Relaxed structures: KZnSb

One point defect at a time was put into KZnSb: K vacancy; Zn vacancy. The perfect cell has 24 atoms. Its lattice was held, and the atoms relaxed.

KZnSb (P-6m2), relaxed in r2SCAN (our DFT code):
{"group": "P-6m2", "cell": {"a": 4.51, "c": 5.367}, "sites": [["K", "1a", 0, 0, 0], ["Sb", "1f", "2/3", "1/3", 0.5], ["Zn", "1d", "1/3", "2/3", 0.5]]}

KZnSb (P-6m2), relaxed in GAM (VASP):
{"group": "P-6m2", "cell": {"a": 4.652, "c": 5.56}, "sites": [["K", "1a", 0, 0, 0], ["Sb", "1f", "2/3", "1/3", 0.5], ["Zn", "1d", "1/3", "2/3", 0.5]]}

KZnSb (P-6m2), relaxed in r2SCAN+rVV10 (our DFT code):
{"group": "P-6m2", "cell": {"a": 4.492, "c": 5.286}, "sites": [["K", "1a", 0, 0, 0], ["Sb", "1d", "1/3", "2/3", 0.5], ["Zn", "1f", "2/3", "1/3", 0.5]]}

KZnSb (P-6m2), relaxed in vdW-DF (SIESTA):
{"group": "P-6m2", "cell": {"a": 4.71, "c": 5.402}, "sites": [["K", "1a", 0, 0, 0], ["Sb", "1d", "1/3", "2/3", 0.5], ["Zn", "1f", "2/3", "1/3", 0.5]]}

A neutral K vacancy in KZnSb (P-6m2), 24-atom cell, relaxed in r2SCAN (our DFT code):
{"group": "P-6m2", "cell": {"a": 9.021, "c": 10.734}, "sites": [["K", "1b", 0, 0, 0.5], ["K", "3j", 0.5017, 0.0034, 0], ["K", "3k", 0.0016, 0.5008, 0.5], ["Sb", "2h", "1/3", "2/3", 0.2479], ["Sb", "6n", 0.334, 0.167, 0.2526], ["Zn", "2i", "2/3", "1/3", 0.2559], ["Zn", "6n", 0.1654, 0.3307, 0.2452]]}

A neutral K vacancy in KZnSb (P-6m2), 24-atom cell, relaxed in PBEsol (our DFT code):
{"group": "P-6m2", "cell": {"a": 8.967, "c": 10.61}, "sites": [["K", "1b", 0, 0, 0.5], ["K", "3j", 0.5018, 0.0035, 0], ["K", "3k", 0.0013, 0.5006, 0.5], ["Sb", "2h", "1/3", "2/3", 0.248], ["Sb", "6n", 0.3339, 0.167, 0.2523], ["Zn", "2i", "2/3", "1/3", 0.2563], ["Zn", "6n", 0.1654, 0.3309, 0.2452]]}

A neutral K vacancy in KZnSb (P-6m2), 24-atom cell, relaxed in GAM (VASP):
{"group": "P-6m2", "cell": {"a": 9.304, "c": 11.119}, "sites": [["K", "1b", 0, 0, 0.5], ["K", "3j", 0.5015, 0.003, 0], ["K", "3k", 0.0009, 0.5004, 0.5], ["Sb", "2h", "1/3", "2/3", 0.2486], ["Sb", "6n", 0.3342, 0.1671, 0.2538], ["Zn", "2i", "2/3", "1/3", 0.2556], ["Zn", "6n", 0.1652, 0.3304, 0.2429]]}

A neutral K vacancy in KZnSb (P-6m2), 24-atom cell, relaxed in r2SCAN+rVV10 (our DFT code):
{"group": "P-6m2", "cell": {"a": 8.985, "c": 10.571}, "sites": [["K", "1b", 0, 0, 0.5], ["K", "3j", 0.5018, 0.0036, 0], ["K", "3k", 0.002, 0.501, 0.5], ["Sb", "2h", "1/3", "2/3", 0.2478], ["Sb", "6n", 0.3338, 0.1669, 0.2519], ["Zn", "2i", "2/3", "1/3", 0.2554], ["Zn", "6n", 0.1654, 0.3307, 0.2443]]}

A neutral K vacancy in KZnSb (P-6m2), 24-atom cell, relaxed in vdW-DF (SIESTA):
{"group": "P-6m2", "cell": {"a": 9.421, "c": 10.803}, "sites": [["K", "1b", 0, 0, 0.5], ["K", "3j", 0.5019, 0.0039, 0], ["K", "3k", 0.0015, 0.5007, 0.5], ["Sb", "2h", "1/3", "2/3", 0.2495], ["Sb", "6n", 0.3341, 0.1671, 0.2524], ["Zn", "2i", "2/3", "1/3", 0.2543], ["Zn", "6n", 0.1652, 0.3303, 0.2409]]}

A neutral Zn vacancy in KZnSb (P-6m2), 24-atom cell, relaxed in r2SCAN (our DFT code):
{"group": "P-6m2", "cell": {"a": 9.021, "c": 10.734}, "sites": [["K", "2h", "1/3", "2/3", 0.2479], ["K", "6n", 0.3281, 0.1641, 0.2454], ["Sb", "1e", "2/3", "1/3", 0], ["Sb", "1f", "2/3", "1/3", 0.5], ["Sb", "3j", 0.1646, 0.3292, 0], ["Sb", "3k", 0.1666, 0.3331, 0.5], ["Zn", "1b", 0, 0, 0.5], ["Zn", "3j", 0.004, 0.502, 0], ["Zn", "3k", 0.5002, 0.0004, 0.5]]}

A neutral Zn vacancy in KZnSb (P-6m2), 24-atom cell, relaxed in PBEsol (our DFT code):
{"group": "P-6m2", "cell": {"a": 8.967, "c": 10.61}, "sites": [["K", "2h", "1/3", "2/3", 0.2469], ["K", "6n", 0.3287, 0.1644, 0.2459], ["Sb", "1e", "2/3", "1/3", 0], ["Sb", "1f", "2/3", "1/3", 0.5], ["Sb", "3j", 0.1625, 0.325, 0], ["Sb", "3k", 0.1666, 0.3332, 0.5], ["Zn", "1b", 0, 0, 0.5], ["Zn", "3j", 0.0049, 0.5024, 0], ["Zn", "3k", 0.5001, 0.0003, 0.5]]}

A neutral Zn vacancy in KZnSb (P-6m2), 24-atom cell, relaxed in GAM (VASP):
{"group": "P-6m2", "cell": {"a": 9.304, "c": 11.119}, "sites": [["K", "2h", "1/3", "2/3", 0.2472], ["K", "6n", 0.3265, 0.1633, 0.2438], ["Sb", "1e", "2/3", "1/3", 0], ["Sb", "1f", "2/3", "1/3", 0.5], ["Sb", "3j", 0.1644, 0.3289, 0], ["Sb", "3k", 0.1666, 0.3331, 0.5], ["Zn", "1b", 0, 0, 0.5], ["Zn", "3j", 0.0035, 0.5018, 0], ["Zn", "3k", 0.5003, 0.0007, 0.5]]}

A neutral Zn vacancy in KZnSb (P-6m2), 24-atom cell, relaxed in r2SCAN+rVV10 (our DFT code):
{"group": "P-6m2", "cell": {"a": 8.985, "c": 10.571}, "sites": [["K", "2h", "1/3", "2/3", 0.248], ["K", "6n", 0.3284, 0.1642, 0.2458], ["Sb", "1e", "2/3", "1/3", 0], ["Sb", "1f", "2/3", "1/3", 0.5], ["Sb", "3j", 0.1638, 0.3277, 0], ["Sb", "3k", 0.1666, 0.3332, 0.5], ["Zn", "1b", 0, 0, 0.5], ["Zn", "3j", 0.0042, 0.5021, 0], ["Zn", "3k", 0.5002, 0.0004, 0.5]]}

A neutral Zn vacancy in KZnSb (P-6m2), 24-atom cell, relaxed in vdW-DF (SIESTA):
{"group": "P-6m2", "cell": {"a": 9.421, "c": 10.803}, "sites": [["K", "2h", "1/3", "2/3", 0.2481], ["K", "6n", 0.3299, 0.1649, 0.2479], ["Sb", "1e", "2/3", "1/3", 0], ["Sb", "1f", "2/3", "1/3", 0.5], ["Sb", "3j", 0.1608, 0.3215, 0], ["Sb", "3k", 0.1666, 0.3333, 0.5], ["Zn", "1b", 0, 0, 0.5], ["Zn", "3j", 0.0069, 0.5034, 0], ["Zn", "3k", 0.5001, 0.0002, 0.5]]}
